Tetragonal Bi2OSBr2 from first principles

The starting structure is that of BiOCl (P4/nmm), with Cl replaced by Br and half of the O replaced by S in one ordered arrangement.

Our DFT code relaxed the cell in PBE+D3(BJ), with our DFT code's soft PAW datasets, plane waves to 420 eV, Gaussian smearing of 0.02 eV. That geometry also served for the hybrid HSE03 (VASP). A copy was also relaxed with the machine-learned potential MACE-MPA-0+D3(BJ).

Computing times, on virtual CPUs of a shared Intel Xeon (Granite Rapids) server
Method | k-points | One run
PBE+D3(BJ) (our DFT code) | 6×6×3 | 24 s on 1 CPU
r2SCAN+D4 (our DFT code) | 6×6×3 | 22 s on 1 CPU
HSE03 (VASP) | 4×4×2 | not given
MACE-MPA-0+D3(BJ) | n/a | under 1 s on 1 CPU
One run is the wall time to compute the 6-atom cell from scratch, at fixed geometry with those k-points, plus any analysis of its bands, orbitals and charges, which differs between methods.

A machine-learned potential finds that this structure, once disturbed, distorts and gains at least 105 meV per atom. Spin-orbit coupling is left out of the properties listed below, though the crystal holds Bi. The formation energy's elemental references include the Br2 molecule and the S8 molecule.

The crystal is tetragonal (P-4m2). Its primitive cell in extended XYZ format, in Å:
6
Lattice="4.245 0 0 0 4.245 0 0 0 7.7775" pbc="T T T"
O 0 0 0
S 2.122 2.122 0
Br 2.122 0 4.996
Br 0 2.122 2.781
Bi 0 2.122 6.32
Bi 2.122 0 1.458

Property | Method and value
Band gap (eV) | PBE+D3(BJ) gives 1.16, HSE03 gives 1.80
Formation energy (eV/atom) | PBE+D3(BJ) gives −0.826, MACE-MPA-0+D3(BJ) gives −0.880
Volume per atom (Å³) | PBE+D3(BJ) gives 23.36, MACE-MPA-0+D3(BJ) gives 23.45
Harmonic-mean electron mass (m_e) | PBE+D3(BJ) gives 0.239
Highest TO phonon at Γ (cm⁻¹) | PBE+D3(BJ) gives 346, MACE-MPA-0+D3(BJ) gives 339

In PBE+D3(BJ) the gap is indirect; the valence edge is mainly O p and S p; the conduction edge is mainly Bi p.

At 0 K, PBE+D3(BJ) finds it unstable, with imaginary vibration at the zone centre (down to 82i cm⁻¹).